Relaxed structures: MnGaGe

In MnGaGe, one Ga atom in 8 was replaced by Pt or Au. All runs used one cell of 24 atoms, in which the atoms and the lattice relaxed.

Pt substituting for Ga in MnGaGe (P4/nmm), 1 in 8, spin-polarized, relaxed in PBEsol:
{"group": "I4mm", "cell": {"a": 7.7, "c": 11.7}, "sites": [["Ga", "2a", 0, 0, 0.6483], ["Ga", "4b", 0, 0.5, 0.1457], ["Ga", "8c", 0.2491, 0.2491, 0.3525], ["Ge", "2a", 0, 0, 0.3634], ["Ge", "2a", 0, 0, 0.861], ["Ge", "4b", 0, 0.5, 0.3592], ["Ge", "8c", 0.24, 0.24, 0.1408], ["Mn", "8d", 0, 0.2494, 0.5026], ["Mn", "8d", 0, 0.2526, 0.9954], ["Pt", "2a", 0, 0, 0.1521]]}

Au substituting for Ga in MnGaGe (P4/nmm), 1 in 8, spin-polarized, relaxed in PBEsol:
{"group": "I4mm", "cell": {"a": 7.728, "c": 11.7}, "sites": [["Au", "2a", 0, 0, 0.1576], ["Ga", "2a", 0, 0, 0.648], ["Ga", "4b", 0, 0.5, 0.1461], ["Ga", "8c", 0.2495, 0.2495, 0.3518], ["Ge", "2a", 0, 0, 0.3693], ["Ge", "2a", 0, 0, 0.8615], ["Ge", "4b", 0, 0.5, 0.3593], ["Ge", "8c", 0.2456, 0.2456, 0.1386], ["Mn", "8d", 0, 0.2513, 0.5017], ["Mn", "8d", 0, 0.2527, 0.996]]}
